Relaxed structures: Pb5STe4

Hydrostatic pressure was applied to Pb5STe4. The atoms and the lattice relaxed at each pressure.

Pb5STe4 (I4/mmm), at 1 GPa, relaxed in PBEsol (VASP):
{"group": "I4/mmm", "cell": {"a": 4.464, "c": 31.439}, "sites": [["Pb", "2a", 0, 0, 0], ["Pb", "4e", 0, 0, 0.2021], ["Pb", "4e", 0, 0, 0.4074], ["S", "2b", 0, 0, 0.5], ["Te", "4e", 0, 0, 0.1001], ["Te", "4e", 0, 0, 0.3034]]}

Pb5STe4 (I4/mmm), at 2 GPa, relaxed in PBEsol (VASP):
{"group": "I4/mmm", "cell": {"a": 4.436, "c": 31.248}, "sites": [["Pb", "2a", 0, 0, 0], ["Pb", "4e", 0, 0, 0.2023], ["Pb", "4e", 0, 0, 0.4074], ["S", "2b", 0, 0, 0.5], ["Te", "4e", 0, 0, 0.1003], ["Te", "4e", 0, 0, 0.3036]]}

Pb5STe4 (I4/mmm), at 3 GPa, relaxed in PBE (CP2K):
{"group": "I4/mmm", "cell": {"a": 4.484, "c": 31.589}, "sites": [["Pb", "2a", 0, 0, 0], ["Pb", "4e", 0, 0, 0.2023], ["Pb", "4e", 0, 0, 0.4074], ["S", "2b", 0, 0, 0.5], ["Te", "4e", 0, 0, 0.1001], ["Te", "4e", 0, 0, 0.3033]]}

Pb5STe4 (I4/mmm), at 4 GPa, relaxed in PBEsol (VASP):
{"group": "I4/mmm", "cell": {"a": 4.386, "c": 30.909}, "sites": [["Pb", "2a", 0, 0, 0], ["Pb", "4e", 0, 0, 0.2026], ["Pb", "4e", 0, 0, 0.4074], ["S", "2b", 0, 0, 0.5], ["Te", "4e", 0, 0, 0.1006], ["Te", "4e", 0, 0, 0.304]]}

Pb5STe4 (I4/mmm), at 4 GPa, relaxed in PBE (CP2K):
{"group": "I4/mmm", "cell": {"a": 4.456, "c": 31.403}, "sites": [["Pb", "2a", 0, 0, 0], ["Pb", "4e", 0, 0, 0.2024], ["Pb", "4e", 0, 0, 0.4074], ["S", "2b", 0, 0, 0.5], ["Te", "4e", 0, 0, 0.1003], ["Te", "4e", 0, 0, 0.3035]]}
